Crystal record: W3Ta4 (R3m)

W3Ta4 was modelled from W3Mo4 (R3m; itself made from Mo by substitution) by replacing Mo by Ta.

PBEsol: plane-wave DFT (VASP), gave the structure
PET-OMat-S: machine-learned potential, relaxed for itself

Computing times, on virtual CPUs of a shared server
Method | k-points | One run
PBEsol (VASP) | 15×15×15 | 3 min on 8 CPUs
r2SCAN+rVV10 (VASP) | 15×15×15 | 9.1 min on 12 CPUs
PET-OMat-S | n/a | under 1 s on 1 CPU
One run is the wall time to compute the 7-atom cell from scratch, at fixed geometry with those k-points, plus any analysis of its bands, orbitals and charges, which differs between methods.

A machine-learned potential finds that this structure, once disturbed, distorts and gains at least 347 meV per atom. The density of states is a broadened average over interpolated bands, and can be 20% or more from the value at the Fermi level itself.

The crystal is trigonal (R3m). Its primitive cell in POSCAR format:
W3Ta4
1.0
3.0235 0 0
-1.5117 -2.6184 0
0 1.7456 -15.254
Ta W
4 3
Direct
0.9971 0.9942 0.9912
0.7146 0.4292 0.1438
0.4317 0.8634 0.295
0.8574 0.7149 0.5724
0.1443 0.2886 0.4329
0.572 0.144 0.716
0.2829 0.5659 0.8488

Property | PBEsol | PET-OMat-S
Formation energy (eV/atom) | 0.327 | 0.306
Volume per atom (Å³) | 17.25 | 17.82
Density of states at E_F (states/eV per atom) | 0.89 | n/a

It has no band gap in PBEsol, and the states at the Fermi level are mainly Ta d and W d.

At 0 K, PET-OMat-S finds it unstable against strain. In PBEsol it is unstable against its elements.